Crystal record: Lu2ScAlO6 (P-6m2)

This crystal was built from Y2ScAlO6 (P-6m2; itself made from YAlO3 by substitution) by replacing Y by Lu.

PBEsol: plane-wave DFT (our DFT code), gave the structure
HSE06: hybrid DFT (VASP), at the PBEsol geometry
MACE-MPA-0: machine-learned potential, relaxed for itself

Computing times, on virtual CPUs of a shared Intel Xeon (Granite Rapids) server
Method | k-points | One run
PBEsol (our DFT code) | 9×9×2 | 46 s on 1 CPU
r2SCAN (VASP) | 9×9×2 | not given
HSE06 (VASP) | 5×5×1 | not given
MACE-MPA-0 | n/a | under 1 s on 1 CPU
One run is the wall time to compute the 10-atom cell from scratch, at fixed geometry with those k-points, plus any analysis of its bands, orbitals and charges, which differs between methods.

A machine-learned potential finds that this structure, once disturbed, distorts and gains at least 6 meV per atom. The HSE06 k-mesh misses a band edge, which was reached by a step of 0.44 eV along the PBEsol bands.

Band gap (eV): PBEsol gives 2.88, HSE06 gives 4.85
Formation energy (eV/atom): PBEsol gives −3.431, MACE-MPA-0 gives −3.604
Volume per atom (Å³): PBEsol gives 12.12, MACE-MPA-0 gives 12.31
Bulk modulus (GPa): PBEsol gives 179, MACE-MPA-0 gives 162
Harmonic-mean electron mass (m_e): PBEsol gives 0.848
Harmonic-mean hole mass (m_e): PBEsol gives 1.51

In PBEsol the gap is direct; the valence edge is mainly O p; the conduction edge is mainly Sc d.

At 0 K, PBEsol finds no imaginary vibration at the zone centre, though MACE-MPA-0 finds it unstable, with imaginary vibration in a supercell of 40 atoms (down to 67i cm⁻¹).

data_Lu2ScAlO6
_symmetry_space_group_name_H-M 'P-6m2'
_symmetry_Int_Tables_number 187
_cell_length_a 3.446
_cell_length_b 3.446
_cell_length_c 11.781
_cell_angle_alpha 90
_cell_angle_beta 90
_cell_angle_gamma 120
loop_
_atom_site_label
_atom_site_fract_x
_atom_site_fract_y
_atom_site_fract_z
O1 0.3333 0.6667 0.3469
O2 0 0 0.1759
O3 0.6667 0.3333 0.5
O4 0.6667 0.3333 0
Al1 0.3333 0.6667 0.5
Sc1 0 0 0
Lu1 0.6667 0.3333 0.2629